HgZn2CdSSe3 (Cm)

HgZn2CdSSe3 was modelled from HgZn3SSe3 (Cm; itself made from ZnSe by substitution) by replacing 33.3% of the Zn by Cd in an ordered pattern.

HSE06: hybrid DFT (our DFT code), gave the structure
r2SCAN: meta-GGA DFT (our DFT code), relaxed for itself
SevenNet-0: machine-learned potential, relaxed for itself

Computing times, on virtual CPUs of a shared AMD EPYC server
Method | k-points | One run
HSE06 (our DFT code) | 4×4×2 | 1.9 min on 1 CPU
r2SCAN (our DFT code) | 7×7×4 | 2.6 min on 1 CPU
mBJ (VASP) | 7×7×4 | not given
TASK (GPAW) | 7×7×4 | not given
DD-RSH-CAM (our DFT code) | 4×4×2 | 2.2 min on 1 CPU
SevenNet-0 | n/a | under 1 s on 1 CPU
One run is the wall time to compute the 8-atom cell from scratch, at fixed geometry with those k-points, plus any analysis of its bands, orbitals and charges, which differs between methods. One run of DD-RSH-CAM (our DFT code) leaves out the run for its permittivity. Semilocal runs correct the energies, forces and stresses of HSE06 (our DFT code) for a coarse k-mesh, and a single run's time leaves them out.

Spin-orbit coupling is left out of the properties listed below, though the crystal holds Hg. The formation energy's elemental references include the S8 molecule. The HSE06 k-mesh is coarse, which can put its gap about 0.05 eV off.

Property | HSE06 | r2SCAN | SevenNet-0
Band gap (eV) | 1.31 | 0.79 | n/a
Formation energy (eV/atom) | −0.698 | −0.679 | −0.558
Volume per atom (Å³) | 25.13 | 24.86 | 25.92
Bulk modulus (GPa) | n/a | n/a | 50

In HSE06 the gap is direct. LDA in the program VASP disagrees on the band gap, giving 0.15 eV. PBEsol in our DFT code disagrees on the band gap, giving 0.31 eV.

At 0 K, HSE06 finds no imaginary vibration at the zone centre. Its HSE06 energy of mixing from HgZn3SSe3 and HgCd3SSe3 in the Cm structure is +7 meV/atom.

data_HgZn2CdSSe3
_symmetry_space_group_name_H-M 'Cm'
_symmetry_Int_Tables_number 8
_cell_length_a 13.761
_cell_length_b 4.116
_cell_length_c 7.203
_cell_angle_alpha 90
_cell_angle_beta 99.83
_cell_angle_gamma 90
loop_
_atom_site_label
_atom_site_fract_x
_atom_site_fract_y
_atom_site_fract_z
S1 0.1983 0 0.0833
Cd1 0.0105 0 0.0121
Zn1 0.4945 0 0.494
Zn2 0.7492 0 0.2441
Se1 0.4428 0 0.8028
Se2 0.9315 0 0.3224
Se3 0.6765 0 0.5378
Hg1 0.2467 0 0.7535